Relaxed structures: Ba2TcSe4

Biaxial strain was applied to Ba2TcSe4 in the (100) plane. Positive strain is tensile. The atoms and the rest of the lattice relaxed, so that the only stress is the imposed one.

Ba2TcSe4 (I4/mmm), -1.2% biaxial strain in the (100) plane, relaxed in r2SCAN (VASP):
{"group": "Immm", "cell": {"a": 4.787, "b": 4.899, "c": 16.573}, "sites": [["Ba", "4i", 0, 0, 0.3538], ["Se", "2b", 0, 0.5, 0.5], ["Se", "2d", 0, 0.5, 0], ["Se", "4i", 0, 0, 0.1626], ["Tc", "2a", 0, 0, 0]]}

Ba2TcSe4 (I4/mmm), -1.2% biaxial strain in the (100) plane, relaxed in PBEsol (Quantum ESPRESSO):
{"group": "Immm", "cell": {"a": 4.739, "b": 4.85, "c": 16.269}, "sites": [["Ba", "4i", 0, 0, 0.3543], ["Se", "2b", 0, 0.5, 0.5], ["Se", "2d", 0, 0.5, 0], ["Se", "4i", 0, 0, 0.1629], ["Tc", "2a", 0, 0, 0]]}

Ba2TcSe4 (I4/mmm), +1.2% biaxial strain in the (100) plane, relaxed in r2SCAN (VASP):
{"group": "Immm", "cell": {"a": 4.796, "b": 4.904, "c": 16.976}, "sites": [["Ba", "4i", 0, 0, 0.3536], ["Se", "2b", 0, 0.5, 0.5], ["Se", "2d", 0, 0.5, 0], ["Se", "4i", 0, 0, 0.1612], ["Tc", "2a", 0, 0, 0]]}

Ba2TcSe4 (I4/mmm), +1.2% biaxial strain in the (100) plane, relaxed in PBEsol (Quantum ESPRESSO):
{"group": "Immm", "cell": {"a": 4.75, "b": 4.855, "c": 16.664}, "sites": [["Ba", "4i", 0, 0, 0.3538], ["Se", "2b", 0, 0.5, 0.5], ["Se", "2d", 0, 0.5, 0], ["Se", "4i", 0, 0, 0.1614], ["Tc", "2a", 0, 0, 0]]}

Ba2TcSe4 (I4/mmm), +2.4% biaxial strain in the (100) plane, relaxed in r2SCAN (VASP):
{"group": "Immm", "cell": {"a": 4.753, "b": 4.962, "c": 17.177}, "sites": [["Ba", "4i", 0, 0, 0.3537], ["Se", "2b", 0, 0.5, 0.5], ["Se", "2d", 0, 0.5, 0], ["Se", "4i", 0, 0, 0.1604], ["Tc", "2a", 0, 0, 0]]}

Ba2TcSe4 (I4/mmm), +2.4% biaxial strain in the (100) plane, relaxed in PBEsol (Quantum ESPRESSO):
{"group": "Immm", "cell": {"a": 4.709, "b": 4.912, "c": 16.862}, "sites": [["Ba", "4i", 0, 0, 0.3538], ["Se", "2b", 0, 0.5, 0.5], ["Se", "2d", 0, 0.5, 0], ["Se", "4i", 0, 0, 0.1606], ["Tc", "2a", 0, 0, 0]]}

Ba2TcSe4 (I4/mmm), +2.4% biaxial strain in the (100) plane, other dimensions held, relaxed in r2SCAN (VASP):
{"group": "Immm", "cell": {"a": 4.846, "b": 4.962, "c": 17.177}, "sites": [["Ba", "4i", 0, 0, 0.354], ["Se", "2b", 0, 0.5, 0.5], ["Se", "2d", 0, 0.5, 0], ["Se", "4i", 0, 0, 0.1601], ["Tc", "2a", 0, 0, 0]]}

Ba2TcSe4 (I4/mmm), +2.4% biaxial strain in the (100) plane, other dimensions held, relaxed in PBEsol (Quantum ESPRESSO):
{"group": "Immm", "cell": {"a": 4.797, "b": 4.912, "c": 16.862}, "sites": [["Ba", "4i", 0, 0, 0.3541], ["Se", "2b", 0, 0.5, 0.5], ["Se", "2d", 0, 0.5, 0], ["Se", "4i", 0, 0, 0.1603], ["Tc", "2a", 0, 0, 0]]}
